Relaxed structures: Zr2MoGe2

In Zr2MoGe2, one Zr atom in 12 was replaced by Ti or Hf. All runs used one cell of 30 atoms, in which the atoms and the lattice relaxed.

Zr2MoGe2 (P4/mbm), relaxed in HISS:
{"group": "P4/mbm", "cell": {"a": 6.787, "c": 3.801}, "sites": [["Ge", "4h", 0.1303, 0.3697, 0.5], ["Mo", "2b", 0, 0, 0.5], ["Zr", "4g", 0.1744, 0.6744, 0]]}

Ti substituting for Zr in Zr2MoGe2 (P4/mbm), 1 in 12, relaxed in r2SCAN:
{"group": "Amm2", "cell": {"a": 11.436, "b": 9.658, "c": 9.609}, "sites": [["Ge", "2b", 0.5, 0, 0.1318], ["Ge", "2b", 0.5, 0, 0.8693], ["Ge", "4c", 0.1616, 0, 0.8633], ["Ge", "4c", 0.166, 0, 0.1305], ["Ge", "4e", 0.5, 0.1321, 0.5], ["Ge", "8f", 0.1644, 0.13, 0.5032], ["Mo", "4e", 0.5, 0.25, 0.7499], ["Mo", "8f", 0.163, 0.2499, 0.2506], ["Ti", "2a", 0, 0, 0.6714], ["Zr", "2a", 0, 0, 0.3275], ["Zr", "4c", 0.332, 0, 0.3275], ["Zr", "4c", 0.3335, 0, 0.6737], ["Zr", "4d", 0, 0.1739, 0.9996], ["Zr", "8f", 0.3314, 0.1736, 0.9988]]}

Ti substituting for Zr in Zr2MoGe2 (P4/mbm), 1 in 12, relaxed in PBEsol:
{"group": "Amm2", "cell": {"a": 11.321, "b": 9.59, "c": 9.542}, "sites": [["Ge", "2b", 0.5, 0, 0.1323], ["Ge", "2b", 0.5, 0, 0.8688], ["Ge", "4c", 0.1614, 0, 0.8628], ["Ge", "4c", 0.1661, 0, 0.1309], ["Ge", "4e", 0.5, 0.1326, 0.4999], ["Ge", "8f", 0.1643, 0.1305, 0.5033], ["Mo", "4e", 0.5, 0.25, 0.7499], ["Mo", "8f", 0.1629, 0.2497, 0.2507], ["Ti", "2a", 0, 0, 0.6708], ["Zr", "2a", 0, 0, 0.3278], ["Zr", "4c", 0.332, 0, 0.3279], ["Zr", "4c", 0.3335, 0, 0.6733], ["Zr", "4d", 0, 0.1734, 0.9998], ["Zr", "8f", 0.3313, 0.1731, 0.9988]]}

Ti substituting for Zr in Zr2MoGe2 (P4/mbm), 1 in 12, relaxed in HSE06:
{"group": "Amm2", "cell": {"a": 11.385, "b": 9.623, "c": 9.573}, "sites": [["Ge", "2b", 0.5, 0, 0.1316], ["Ge", "2b", 0.5, 0, 0.8694], ["Ge", "4c", 0.1617, 0, 0.8636], ["Ge", "4c", 0.1659, 0, 0.1303], ["Ge", "4e", 0.5, 0.1319, 0.4999], ["Ge", "8f", 0.1643, 0.1299, 0.5032], ["Mo", "4e", 0.5, 0.2499, 0.75], ["Mo", "8f", 0.163, 0.25, 0.7506], ["Ti", "2a", 0, 0, 0.6717], ["Zr", "2a", 0, 0, 0.3276], ["Zr", "4c", 0.3321, 0, 0.3273], ["Zr", "4c", 0.3335, 0, 0.6738], ["Zr", "4d", 0, 0.1741, 0.9995], ["Zr", "8f", 0.3314, 0.1738, 0.9989]]}

Ti substituting for Zr in Zr2MoGe2 (P4/mbm), 1 in 12, relaxed in HISS:
{"group": "Amm2", "cell": {"a": 11.344, "b": 9.602, "c": 9.546}, "sites": [["Ge", "2b", 0.5, 0, 0.1306], ["Ge", "2b", 0.5, 0, 0.8704], ["Ge", "4c", 0.1616, 0, 0.8646], ["Ge", "4c", 0.1658, 0, 0.1294], ["Ge", "4e", 0.5, 0.1308, 0.4999], ["Ge", "8f", 0.1643, 0.1289, 0.5032], ["Mo", "4e", 0.5, 0.2499, 0.75], ["Mo", "8f", 0.163, 0.2498, 0.7506], ["Ti", "2a", 0, 0, 0.6725], ["Zr", "2a", 0, 0, 0.327], ["Zr", "4c", 0.3321, 0, 0.3266], ["Zr", "4c", 0.3335, 0, 0.6744], ["Zr", "4d", 0, 0.1748, 0.9995], ["Zr", "8f", 0.3314, 0.1745, 0.999]]}

Hf substituting for Zr in Zr2MoGe2 (P4/mbm), 1 in 12, relaxed in r2SCAN:
{"group": "Amm2", "cell": {"a": 11.485, "b": 9.65, "c": 9.648}, "sites": [["Ge", "2b", 0.5, 0, 0.1316], ["Ge", "2b", 0.5, 0, 0.8686], ["Ge", "4c", 0.166, 0, 0.8678], ["Ge", "4c", 0.1666, 0, 0.1315], ["Ge", "4e", 0.5, 0.1317, 0.4999], ["Ge", "8f", 0.1663, 0.1312, 0.5004], ["Hf", "2a", 0, 0, 0.6735], ["Mo", "4e", 0.5, 0.25, 0.75], ["Mo", "8f", 0.1653, 0.2496, 0.75], ["Zr", "2a", 0, 0, 0.3266], ["Zr", "4c", 0.3331, 0, 0.3268], ["Zr", "4c", 0.3335, 0, 0.6734], ["Zr", "4d", 0, 0.1736, 0], ["Zr", "8f", 0.3329, 0.1734, 0.9998]]}

Hf substituting for Zr in Zr2MoGe2 (P4/mbm), 1 in 12, relaxed in PBEsol:
{"group": "Amm2", "cell": {"a": 11.375, "b": 9.581, "c": 9.58}, "sites": [["Ge", "2b", 0.5, 0, 0.1322], ["Ge", "2b", 0.5, 0, 0.8681], ["Ge", "4c", 0.1662, 0, 0.8674], ["Ge", "4c", 0.1666, 0, 0.132], ["Ge", "4e", 0.5, 0.1322, 0.4999], ["Ge", "8f", 0.1664, 0.1318, 0.5003], ["Hf", "2a", 0, 0, 0.6731], ["Mo", "4e", 0.5, 0.2499, 0.75], ["Mo", "8f", 0.1654, 0.2496, 0.7499], ["Zr", "2a", 0, 0, 0.3271], ["Zr", "4c", 0.3331, 0, 0.3272], ["Zr", "4c", 0.3335, 0, 0.673], ["Zr", "4d", 0, 0.1731, 0.0001], ["Zr", "8f", 0.333, 0.173, 0.9999]]}

Hf substituting for Zr in Zr2MoGe2 (P4/mbm), 1 in 12, relaxed in HSE06:
{"group": "Amm2", "cell": {"a": 11.438, "b": 9.616, "c": 9.616}, "sites": [["Ge", "2b", 0.5, 0, 0.1315], ["Ge", "2b", 0.5, 0, 0.8688], ["Ge", "4c", 0.1664, 0, 0.8683], ["Ge", "4c", 0.1666, 0, 0.1314], ["Ge", "4e", 0.5, 0.1315, 0.4999], ["Ge", "8f", 0.1665, 0.1312, 0.5001], ["Hf", "2a", 0, 0, 0.6738], ["Mo", "4e", 0.5, 0.25, 0.75], ["Mo", "8f", 0.1656, 0.2496, 0.7499], ["Zr", "2a", 0, 0, 0.3263], ["Zr", "4c", 0.3332, 0, 0.3265], ["Zr", "4c", 0.3335, 0, 0.6736], ["Zr", "4d", 0, 0.1737, 0.0001], ["Zr", "8f", 0.3331, 0.1736, 0.9999]]}

Hf substituting for Zr in Zr2MoGe2 (P4/mbm), 1 in 12, relaxed in HISS:
{"group": "Amm2", "cell": {"a": 11.394, "b": 9.594, "c": 9.593}, "sites": [["Ge", "2b", 0.5, 0, 0.1304], ["Ge", "2b", 0.5, 0, 0.8698], ["Ge", "4c", 0.1663, 0, 0.8693], ["Ge", "4c", 0.1666, 0, 0.1303], ["Ge", "4e", 0.5, 0.1305, 0.4999], ["Ge", "8f", 0.1664, 0.1301, 0.5002], ["Hf", "2a", 0, 0, 0.6745], ["Mo", "4e", 0.5, 0.25, 0.75], ["Mo", "8f", 0.1655, 0.2497, 0.7499], ["Zr", "2a", 0, 0, 0.3257], ["Zr", "4c", 0.3332, 0, 0.3258], ["Zr", "4c", 0.3335, 0, 0.6743], ["Zr", "4d", 0, 0.1744, 0.0001], ["Zr", "8f", 0.3331, 0.1743, 0.9999]]}
